Crystal record: Cs2Al2SO3 (R-3m)

Cs2Al2SO3 was modelled from CsAlO2 (Fd-3m) by replacing 25% of the O by S in an ordered pattern.

Method
PBE: plane-wave DFT (VASP), gave the structure

Computing times, on virtual CPUs of a shared server
Method | k-points | One run
PBE (VASP) | 6×6×6 | 88 s on 1 CPU
One run is the wall time to compute the 8-atom cell from scratch, at fixed geometry with those k-points, plus any analysis of its bands, orbitals and charges, which differs between methods.

The formation energy's elemental references include the S8 molecule.

Structure
Trigonal, R-3m (No. 166, hexagonal axes), with a = 5.839 Å, c = 17.033 Å
S 3a (0, 0, 0)
O 9d (0, 1/2, 1/2)
Al 6c (0, 0, 0.1391)
Cs 6c (0, 0, 0.3906)

Properties
Band gap (eV): PBE gives 3.48
Formation energy (eV/atom): PBE gives −2.213
Volume per atom (Å³): PBE gives 20.95
Bulk modulus (GPa): PBE gives 65
Harmonic-mean electron mass (m_e): PBE gives 0.344
Harmonic-mean hole mass (m_e): PBE gives 1.88
Mean electronic permittivity: PBE gives 3.38
Shear modulus (GPa): PBE gives 35
Debye temperature from elasticity (K): PBE gives 355

In PBE the gap is indirect; the valence edge is mainly S p and O p; the conduction edge is mainly O s, Al s and Cs s.

Stability
At 0 K, PBE finds it unstable, with imaginary vibration at the zone centre (down to 37i cm⁻¹).